Relaxed structures: MoWP2Br2

In MoWP2Br2, every Br atom was replaced by Cl or I. Each began in the structure of MoWP2Br2, and the atoms and the lattice relaxed within its symmetry.

MoWP2Cl2 (P-6m2), held on the lattice of MoWP2Br2, relaxed in PBE+D3(BJ) (GPAW):
{"group": "P-6m2", "cell": {"a": 3.199, "c": 12.181}, "sites": [["Cl", "2h", "1/3", "2/3", 0.3596], ["Mo", "1b", 0, 0, 0.5], ["P", "2g", 0, 0, 0.1334], ["W", "1c", "1/3", "2/3", 0]]}
